Relaxed structures: Fe3Ga

In Fe3Ga, every Ga atom was replaced by Ge or Pt. Each began in the structure of Fe3Ga, and the atoms and the lattice relaxed within its symmetry.

Fe3Ga (Pm-3m), spin-polarized, relaxed in PBE (VASP):
{"group": "Pm-3m", "cell": {"a": 3.656}, "sites": [["Fe", "3c", 0, 0.5, 0.5], ["Ga", "1a", 0, 0, 0]]}

Fe3Ga (Pm-3m), spin-polarized, relaxed in revPBE (GPAW):
{"group": "Pm-3m", "cell": {"a": 3.694}, "sites": [["Fe", "3c", 0, 0.5, 0.5], ["Ga", "1a", 0, 0, 0]]}

Fe3Pt (Pm-3m), spin-polarized, relaxed in revPBE (GPAW):
{"group": "Pm-3m", "cell": {"a": 3.771}, "sites": [["Fe", "3c", 0, 0.5, 0.5], ["Pt", "1a", 0, 0, 0]]}
